Crystal record: FePtAu4 (C2/m)

This crystal was built from FePt5 (C2/m) by replacing 80% of the Pt by Au in an ordered pattern.

Structure relaxed by r2SCAN in the program VASP. Relaxed separately: PBEsol (VASP).

Computing times, on virtual CPUs of a shared Intel Xeon server
Method | k-points | One run
r2SCAN (VASP) | 12×7×12 | not given
PBEsol (VASP) | 12×7×12 | not given
PBEsol+DMFT (w2dynamics) | 12×6×12 | 9.7 min on 8 CPUs
One run is the wall time to compute the 6-atom cell from scratch, at fixed geometry with those k-points, plus any analysis of its bands, orbitals and charges, which differs between methods. DMFT's k-points and times are for primitive cells, which can have fewer atoms, and one run covers its bands and all the iterations of its loop.

The density of states is a broadened average over interpolated bands, and can be 20% or more from the value at the Fermi level itself. The spins were started parallel, and another order may lie lower.

Monoclinic, C2/m (No. 12), with a = 12.427 Å, b = 2.913 Å, c = 5.608 Å, β = 103.1°
Fe 2a (0, 0, 0)
Pt 2c (0, 0, 1/2)
Au 4i (0.3391, 0, 0.164), 4i (0.6599, 0, 0.327)

Property | r2SCAN | PBEsol
Formation energy (eV/atom) | 0.031 | 0.068
Spin moment per atom (μB) | 0.57 | 0.53
Volume per atom (Å³) | 16.47 | 15.90
Density of states within 0.4 eV of E_F (states/eV per atom) | 0.52 | 0.69

It has no band gap in r2SCAN, and the states at the Fermi level are mainly Fe d and Au d. The machine-learned potential SevenNet-l3i5 has no result, as its cell changes shape by over a third as it relaxes. Dynamical mean-field theory (PBEsol+DMFT in w2dynamics; U = 6.6 eV and J = 0.82 eV on Fe d) describes the paramagnet at 600 K. Such results depend on U and J. The paramagnet is a bad metal, in which d electrons of Fe scatter too strongly to form quasiparticles, so it has no mass enhancement. It has unscreened d moments of up to 2.8 μB.

In r2SCAN it is unstable against its elements.